Cubic ZrNbMoCu from first principles

This crystal was derived from ZrNbMoIr (F-43m) by replacing Ir by Cu.

r2SCAN: meta-GGA DFT (our DFT code), gave the structure
HSE06: hybrid DFT (our DFT code), relaxed for itself

Computing times, on virtual CPUs of a shared AMD EPYC server
Method | k-points | One run
r2SCAN (our DFT code) | 10×10×10 | 27 s on 1 CPU
TM (VASP) | 10×10×10 | not given
SCAN (VASP) | 10×10×10 | not given
HSE06 (our DFT code) | 8×8×8 | 39 s on 4 CPUs
One run is the wall time to compute the 4-atom cell from scratch, at fixed geometry with those k-points, plus any analysis of its bands, orbitals and charges, which differs between methods.

The plasma energy is the unscreened one, from the bands' slopes on the Fermi surface, which was sampled on a fine grid of its own, and not on the k-mesh. It is not the plasmon's energy, which is shifted by transitions between bands. Among metals that have been measured, Drude fits to optical data mostly come within 10% of such values for simple and noble metals. They are up to about 40% lower for transition metals and their compounds, and lower still for strongly correlated ones. The resistivity is only the part that phonons cause in a perfect, ordered crystal, by the Boltzmann equation with harmonic phonons and no thermal expansion. In tests, half of 74 compounds measured 1.1 to 2 times r2SCAN's value, or 1.2 to 2.1 times PBEsol's, in part from their defects. A quarter measured more, carbides often several times as much, and a few about a third less than was computed. HSE06 tends to make a metal's bands too wide and its moments too large, so a GGA is often nearer to measurement.

{"space_group": "F-43m (No. 216)", "abc_angstrom": [6.47, 6.47, 6.47], "angles": [90, 90, 90], "sites": [["Zr", "4a", 0, 0, 0], ["Nb", "4b", 0, 0, 0.5], ["Mo", "4c", 0.25, 0.25, 0.25], ["Cu", "4d", 0.25, 0.25, 0.75]]}

At 0 K, r2SCAN finds no imaginary vibration in a supercell of 256 atoms.

Formation energy (eV/atom): r2SCAN gives 0.020, HSE06 gives 0.049
Volume per atom (Å³): r2SCAN gives 16.93, HSE06 gives 16.87
Resistivity from phonons at 300 K (mean over directions), in μΩ cm: r2SCAN gives 29.2
Drude plasma energy (mean over directions), in eV: r2SCAN gives 4.78

It has no band gap in r2SCAN. It has none in HSE06 either.